Relaxed structures: SrBe2PAs

One point defect at a time was put into SrBe2PAs: Be vacancy; As vacancy. The perfect cell has 25 atoms. Its lattice was held, and the atoms relaxed.

SrBe2PAs (I4mm), relaxed in r2SCAN (VASP):
{"group": "I4mm", "cell": {"a": 3.736, "c": 12.686}, "sites": [["As", "2a", 0, 0, 0.3494], ["Be", "4b", 0, 0.5, 0.2425], ["P", "2a", 0, 0, 0.6443], ["Sr", "2a", 0, 0, 0.9994]]}

A neutral Be vacancy in SrBe2PAs (I4mm), 25-atom cell, spin-polarized, relaxed in r2SCAN (VASP):
24
Lattice="-7.4728 3.7364 0 3.7364 7.4728 0 5.6046 1.8682 -6.3431" pbc="T T T"
Sr 1.871 5.578 -6.232
Sr 5.601 9.368 -6.232
P -0.078 3.734 -4.527
P 3.815 3.739 -4.527
P 0.058 7.474 -4.504
P 3.736 7.473 -4.489
P -0.058 11.208 -4.504
Be -1.903 3.757 -3.346
Be 0.031 5.558 -3.269
Be 3.718 5.56 -3.264
Be -3.767 5.651 -3.269
Be -1.833 7.453 -3.346
Be 1.894 7.456 -3.252
Be 5.579 7.489 -3.252
Be 0 9.341 -3.277
Be 3.755 9.385 -3.264
As 1.868 1.875 -1.908
As -1.868 5.605 -1.92
As 1.868 5.598 -1.908
As -1.85 9.316 -1.918
As 1.85 9.366 -1.918
Sr 0.014 3.734 -0.049
Sr -3.75 7.475 -0.049
Sr 3.736 7.473 -0.01

A neutral Be vacancy in SrBe2PAs (I4mm), 25-atom cell, spin-polarized, relaxed in PBEsol (Quantum ESPRESSO) (doubtful):
24
Lattice="-7.4078 3.7039 0 3.7039 7.4078 0 5.5558 1.8519 -6.2438" pbc="T T T"
Sr 1.851 5.536 -6.134
Sr 5.557 9.28 -6.134
P -0.057 3.701 -4.48
P 3.761 3.707 -4.48
P 0.052 7.41 -4.46
P -0.052 11.109 -4.46
P 3.704 7.408 -4.446
Be -1.877 3.721 -3.285
Be -1.826 7.39 -3.285
Be 0.02 5.518 -3.233
Be 3.694 5.52 -3.223
Be -3.724 5.593 -3.233
Be 1.877 7.39 -3.188
Be 5.531 7.426 -3.188
Be 0 9.26 -3.235
Be 3.714 9.295 -3.223
As 1.854 1.886 -1.872
As 1.85 5.522 -1.872
As -1.852 5.556 -1.865
As -1.834 9.233 -1.859
As 1.834 9.287 -1.859
Sr 0.012 3.702 -0.024
Sr -3.716 7.41 -0.024
Sr 3.704 7.408 -0.013

A neutral As vacancy in SrBe2PAs (I4mm), 25-atom cell, relaxed in r2SCAN (VASP):
{"group": "I4", "cell": {"a": 8.355, "c": 12.686}, "sites": [["As", "8c", 0.1138, 0.6983, 0.7508], ["Be", "4b", 0, 0.5, 0.3558], ["Be", "8c", 0.0956, 0.1886, 0.3616], ["Be", "8c", 0.0973, 0.2038, 0.8594], ["P", "2a", 0, 0, 0.9601], ["P", "8c", 0.0974, 0.701, 0.4545], ["Sr", "2a", 0, 0, 0.6002], ["Sr", "8c", 0.1024, 0.6939, 0.0959]]}

A neutral As vacancy in SrBe2PAs (I4mm), 25-atom cell, relaxed in PBEsol (Quantum ESPRESSO):
{"group": "I4", "cell": {"a": 8.282, "c": 12.488}, "sites": [["As", "8c", 0.1134, 0.6988, 0.549], ["Be", "4b", 0, 0.5, 0.1562], ["Be", "8c", 0.0952, 0.188, 0.161], ["Be", "8c", 0.0964, 0.2036, 0.6599], ["P", "2a", 0, 0, 0.7627], ["P", "8c", 0.0975, 0.7012, 0.2566], ["Sr", "2a", 0, 0, 0.3986], ["Sr", "8c", 0.102, 0.6944, 0.8952]]}
